Relaxed structures: SiGe

The amount of Co in SiGe was varied, by putting it in place of one Si atom (site 4 of 6) in cells of 36, 24 and 12 atoms. In each cell the atoms and the lattice relaxed.

SiGe (Cm), relaxed in PBE (GPAW):
{"group": "Cm", "cell": {"a": 17.26, "b": 3.975, "c": 7.939, "beta": 103.27}, "sites": [["Ge", "2a", 0.079, 0, 0.292], ["Ge", "2a", 0.0812, 0, 0.7879], ["Ge", "2a", 0.1654, 0, 0.0842], ["Ge", "2a", 0.1695, 0, 0.5828], ["Ge", "2a", 0.2521, 0.5, 0.1301], ["Ge", "2a", 0.3361, 0.5, 0.9141], ["Si", "2a", 0.2527, 0.5, 0.6223], ["Si", "2a", 0.3356, 0.5, 0.4219], ["Si", "2a", 0.4154, 0, 0.4596], ["Si", "2a", 0.4194, 0, 0.9583], ["Si", "2a", 0.4957, 0, 0.2503], ["Si", "2a", 0.4979, 0, 0.7467]]}

Co substituting for Si (site 4 of 6) in SiGe (Cm), 8.33% Co, spin-polarized, relaxed in PBE (GPAW):
24
Lattice="-0.0033 -7.9498 -0.004 8.5548 1.991 0.0127 -1.7886 3.978 7.6942" pbc="T T T"
Si 1.305 -1.985 0.32
Si 1.175 -5.954 0.381
Ge 2.605 -3.994 0.673
Ge 2.603 0.027 0.678
Ge 6.901 -2.071 1.652
Ge 6.893 2.074 1.653
Si -0.42 -1.987 1.946
Co -0.403 -5.968 1.974
Si 3.554 -3.972 2.903
Si 3.579 0 2.893
Ge 4.932 -2.002 3.19
Ge 4.929 2.003 3.195
Si 0.449 1.989 4.083
Si 0.489 -1.981 4.157
Si 1.76 -3.985 4.442
Si 1.774 0.015 4.432
Ge 5.937 -1.982 5.444
Ge 5.925 1.996 5.451
Si -1.283 -1.981 5.775
Si -1.269 1.988 5.755
Ge 2.668 -0.002 6.699
Ge 2.671 3.987 6.715
Ge 4.091 -1.976 7.068
Ge 4.076 1.984 7.086

Co substituting for Si (site 4 of 6) in SiGe (Cm), 16.7% Co, spin-polarized, relaxed in PBE (GPAW):
12
Lattice="0 3.983 0.0001 -1.7951 0.0003 7.6988 8.4081 -1.9916 -0.026" pbc="T T T"
Si 1.139 1.991 0.374
Ge 2.502 0 0.672
Ge 6.893 1.991 1.649
Co -0.426 1.991 1.972
Si 3.507 0 2.862
Ge 4.859 1.992 3.142
Si 0.431 1.992 4.075
Si 1.731 0 4.422
Ge 5.794 1.992 5.411
Si -1.28 1.992 5.759
Ge 2.57 0 6.721
Ge 3.998 1.992 7.081
